Relaxed structures: HfZr2NbN4

Biaxial strain was applied to HfZr2NbN4 in the (001) plane. Positive strain is tensile. Indices refer to the conventional cell of the ordered crystal (Cmmm). On the tetragonal axes of the simpler crystal in which Nb and Hf aren't told apart, (001) is of the type {100}. The atoms and the rest of the lattice relaxed, so that the only stress is the imposed one.

HfZr2NbN4 (Cmmm), +0.75% biaxial strain in the (001) plane, relaxed in PBEsol (VASP):
{"group": "Cmmm", "cell": {"a": 6.414, "b": 9.06, "c": 3.158}, "sites": [["Hf", "2b", 0, 0.5, 0], ["N", "4h", 0.2443, 0.5, 0.5], ["N", "4i", 0, 0.2538, 0], ["Nb", "2a", 0, 0, 0], ["Zr", "4f", 0.25, 0.25, 0.5]]}

HfZr2NbN4 (Cmmm), +1.5% biaxial strain in the (001) plane, relaxed in PBEsol (VASP):
{"group": "Cmmm", "cell": {"a": 6.462, "b": 9.128, "c": 3.142}, "sites": [["Hf", "2b", 0, 0.5, 0], ["N", "4h", 0.244, 0.5, 0.5], ["N", "4i", 0, 0.254, 0], ["Nb", "2a", 0, 0, 0], ["Zr", "4f", 0.25, 0.25, 0.5]]}

HfZr2NbN4 (Cmmm), +2.25% biaxial strain in the (001) plane, relaxed in PBEsol (VASP):
{"group": "Cmmm", "cell": {"a": 6.509, "b": 9.195, "c": 3.126}, "sites": [["Hf", "2b", 0, 0.5, 0], ["N", "4h", 0.2436, 0.5, 0.5], ["N", "4i", 0, 0.2543, 0], ["Nb", "2a", 0, 0, 0], ["Zr", "4f", 0.25, 0.25, 0.5]]}

HfZr2NbN4 (Cmmm), +2.25% biaxial strain in the (001) plane, other dimensions held, relaxed in PBEsol (VASP):
{"group": "Cmmm", "cell": {"a": 6.509, "b": 9.195, "c": 3.174}, "sites": [["Hf", "2b", 0, 0.5, 0], ["N", "4h", 0.2431, 0.5, 0.5], ["N", "4i", 0, 0.2545, 0], ["Nb", "2a", 0, 0, 0], ["Zr", "4f", 0.25, 0.25, 0.5]]}
